Computed properties of BaSnS3 (P3m1)

BaSnS3 was built from SrHfS3 (P3m1; itself made from La2O3 by substitution) by replacing Sr by Ba, then replacing Hf by Sn.

How was it computed?
VASP relaxed the cell in PBEsol, with PBE PAW potentials (S, Sn_d, Ba_sv), a 450 eV cutoff, Gaussian smearing of 0.1 eV. That geometry also served for r2SCAN (GPAW).

Computing times, on virtual CPUs of a shared server
Method | k-points | One run
PBEsol (VASP) | 10×10×6 | not given
r2SCAN (GPAW) | 10×10×6 | 3.4 min on 6 CPUs
One run is the wall time to compute the 5-atom cell from scratch, at fixed geometry with those k-points, plus any analysis of its bands, orbitals and charges, which differs between methods.

A machine-learned potential finds that this structure, once disturbed, distorts and gains at least 281 meV per atom. The density of states is a broadened average over interpolated bands, and can be 20% or more from the value at the Fermi level itself. The orbitals' densities at the program's own Fermi level add up to more than the PBEsol density of states. Two such values in three are over 10% too low, and some by half. The formation energy's elemental references include the S8 molecule.

Where are the atoms?
The crystal is trigonal (P3m1). Its primitive cell in extended XYZ format, in Å:
5
Lattice="4.5026 0 0 -2.2513 3.8994 0 0 0 7.7788" pbc="T T T"
S 0 0 3.053
S 2.251 1.3 5.989
S 0 2.6 7.415
Ba 2.251 1.3 1.41
Sn 0 0 5.469

What does the calculation predict?
Property | PBEsol | r2SCAN
Formation energy (eV/atom) | −0.822 | n/a
Volume per atom (Å³) | 27.32 | n/a
Density of states at E_F (states/eV per atom) | 0.27 | 0.21

It has no band gap in PBEsol, and the states at the Fermi level are mainly S p. Local-orbital optB88-vdW in the program CP2K disagrees on the volume per atom, giving 29.67 Å³. The machine-learned potential MACE-MPA-0 has no result, as it relaxes the crystal to another structure.

What is known of its stability?
At 0 K, local-orbital optB88-vdW in the program CP2K finds almost no stiffness against one strain.